Relaxed structures: VWAl

In VWAl, every V atom was replaced by Ti, Nb or Mo. Each began in the structure of VWAl, and the atoms and the lattice relaxed within its symmetry.

VWAl (Cmcm), relaxed in PBEsol (our DFT code):
{"group": "Cmcm", "cell": {"a": 3.113, "b": 12.942, "c": 4.267}, "sites": [["Al", "4c", 0, 0.2535, 0.25], ["V", "4c", 0, 0.0825, 0.75], ["W", "4c", 0, 0.4155, 0.75]]}

VWAl (Cmcm), relaxed in vdW-DF2 (VASP):
{"group": "Cmcm", "cell": {"a": 3.21, "b": 13.192, "c": 4.363}, "sites": [["Al", "4c", 0, 0.2534, 0.25], ["V", "4c", 0, 0.0838, 0.75], ["W", "4c", 0, 0.4147, 0.75]]}

VWAl (Cmcm), relaxed in r2SCAN+SOC (our DFT code):
{"group": "Cmcm", "cell": {"a": 3.135, "b": 12.975, "c": 4.277}, "sites": [["Al", "4c", 0, 0.253, 0.25], ["V", "4c", 0, 0.0831, 0.75], ["W", "4c", 0, 0.4153, 0.75]]}

VWAl (Cmcm), relaxed in HSE06 (our DFT code):
{"group": "Cmcm", "cell": {"a": 3.124, "b": 12.961, "c": 4.271}, "sites": [["Al", "4c", 0, 0.2529, 0.25], ["V", "4c", 0, 0.0835, 0.75], ["W", "4c", 0, 0.4155, 0.75]]}

VWAl (Cmcm), relaxed in optB88-vdW (CP2K):
{"group": "Cmcm", "cell": {"a": 3.153, "b": 13.04, "c": 4.3}, "sites": [["Al", "4c", 0, 0.2531, 0.25], ["V", "4c", 0, 0.0829, 0.75], ["W", "4c", 0, 0.4155, 0.75]]}

TiWAl (Cmcm), relaxed in PBEsol (our DFT code):
{"group": "Cmcm", "cell": {"a": 3.35, "b": 12.972, "c": 4.256}, "sites": [["Al", "4c", 0, 0.2492, 0.25], ["Ti", "4c", 0, 0.0815, 0.75], ["W", "4c", 0, 0.413, 0.75]]}

TiWAl (Cmcm), relaxed in vdW-DF2 (VASP):
{"group": "Cmcm", "cell": {"a": 3.506, "b": 13.175, "c": 4.299}, "sites": [["Al", "4c", 0, 0.2492, 0.25], ["Ti", "4c", 0, 0.0835, 0.75], ["W", "4c", 0, 0.4112, 0.75]]}

TiWAl (Cmcm), relaxed in r2SCAN+SOC (our DFT code):
{"group": "Cmcm", "cell": {"a": 3.412, "b": 12.996, "c": 4.234}, "sites": [["Al", "4c", 0, 0.249, 0.25], ["Ti", "4c", 0, 0.0824, 0.75], ["W", "4c", 0, 0.4116, 0.75]]}

TiWAl (Cmcm), relaxed in HSE06 (our DFT code):
{"group": "Cmcm", "cell": {"a": 3.425, "b": 12.989, "c": 4.202}, "sites": [["Al", "4c", 0, 0.2489, 0.25], ["Ti", "4c", 0, 0.0824, 0.75], ["W", "4c", 0, 0.4112, 0.75]]}

NbWAl (Cmcm), relaxed in PBEsol (our DFT code):
{"group": "Cmcm", "cell": {"a": 3.284, "b": 13.307, "c": 4.408}, "sites": [["Al", "4c", 0, 0.2476, 0.25], ["Nb", "4c", 0, 0.0857, 0.75], ["W", "4c", 0, 0.4126, 0.75]]}

NbWAl (Cmcm), relaxed in vdW-DF2 (VASP):
{"group": "Cmcm", "cell": {"a": 3.39, "b": 13.543, "c": 4.526}, "sites": [["Al", "4c", 0, 0.2476, 0.25], ["Nb", "4c", 0, 0.0866, 0.75], ["W", "4c", 0, 0.4115, 0.75]]}

NbWAl (Cmcm), relaxed in r2SCAN+SOC (our DFT code):
{"group": "Cmcm", "cell": {"a": 3.308, "b": 13.351, "c": 4.429}, "sites": [["Al", "4c", 0, 0.2474, 0.25], ["Nb", "4c", 0, 0.0859, 0.75], ["W", "4c", 0, 0.4121, 0.75]]}

NbWAl (Cmcm), relaxed in HSE06 (our DFT code):
{"group": "Cmcm", "cell": {"a": 3.295, "b": 13.326, "c": 4.423}, "sites": [["Al", "4c", 0, 0.2475, 0.25], ["Nb", "4c", 0, 0.0857, 0.75], ["W", "4c", 0, 0.4122, 0.75]]}

NbWAl (Cmcm), relaxed in optB88-vdW (CP2K):
{"group": "Cmcm", "cell": {"a": 3.326, "b": 13.417, "c": 4.456}, "sites": [["Al", "4c", 0, 0.2472, 0.25], ["Nb", "4c", 0, 0.0859, 0.75], ["W", "4c", 0, 0.4124, 0.75]]}

MoWAl (Cmcm), relaxed in PBEsol (our DFT code):
{"group": "Cmcm", "cell": {"a": 3.15, "b": 13.029, "c": 4.456}, "sites": [["Al", "4c", 0, 0.2507, 0.25], ["Mo", "4c", 0, 0.0842, 0.75], ["W", "4c", 0, 0.4169, 0.75]]}

MoWAl (Cmcm), relaxed in vdW-DF2 (VASP):
{"group": "Cmcm", "cell": {"a": 3.25, "b": 13.258, "c": 4.589}, "sites": [["Al", "4c", 0, 0.2505, 0.25], ["Mo", "4c", 0, 0.0851, 0.75], ["W", "4c", 0, 0.4159, 0.75]]}

MoWAl (Cmcm), relaxed in r2SCAN+SOC (our DFT code):
{"group": "Cmcm", "cell": {"a": 3.173, "b": 13.037, "c": 4.476}, "sites": [["Al", "4c", 0, 0.2506, 0.25], ["Mo", "4c", 0, 0.0844, 0.75], ["W", "4c", 0, 0.4167, 0.75]]}

MoWAl (Cmcm), relaxed in HSE06 (our DFT code):
{"group": "Cmcm", "cell": {"a": 3.162, "b": 12.97, "c": 4.481}, "sites": [["Al", "4c", 0, 0.2509, 0.25], ["Mo", "4c", 0, 0.0842, 0.75], ["W", "4c", 0, 0.4171, 0.75]]}

TiWAl (Cmcm), held on the lattice of VWAl, relaxed in r2SCAN (our DFT code):
{"group": "Cmcm", "cell": {"a": 3.136, "b": 12.99, "c": 4.272}, "sites": [["Al", "4c", 0, 0.2512, 0.25], ["Ti", "4c", 0, 0.0806, 0.75], ["W", "4c", 0, 0.4109, 0.75]]}

TiWAl (Cmcm), held on the lattice of VWAl, relaxed in PBEsol (our DFT code):
{"group": "Cmcm", "cell": {"a": 3.113, "b": 12.942, "c": 4.267}, "sites": [["Al", "4c", 0, 0.2514, 0.25], ["Ti", "4c", 0, 0.0805, 0.75], ["W", "4c", 0, 0.4118, 0.75]]}

TiWAl (Cmcm), held on the lattice of VWAl, relaxed in vdW-DF2 (VASP):
{"group": "Cmcm", "cell": {"a": 3.21, "b": 13.192, "c": 4.363}, "sites": [["Al", "4c", 0, 0.2515, 0.25], ["Ti", "4c", 0, 0.0813, 0.75], ["W", "4c", 0, 0.4107, 0.75]]}

TiWAl (Cmcm), held on the lattice of VWAl, relaxed in r2SCAN+SOC (our DFT code):
{"group": "Cmcm", "cell": {"a": 3.135, "b": 12.975, "c": 4.277}, "sites": [["Al", "4c", 0, 0.2513, 0.25], ["Ti", "4c", 0, 0.0806, 0.75], ["W", "4c", 0, 0.4108, 0.75]]}

TiWAl (Cmcm), held on the lattice of VWAl, relaxed in HSE06 (our DFT code):
{"group": "Cmcm", "cell": {"a": 3.124, "b": 12.961, "c": 4.271}, "sites": [["Al", "4c", 0, 0.2518, 0.25], ["Ti", "4c", 0, 0.0799, 0.75], ["W", "4c", 0, 0.41, 0.75]]}
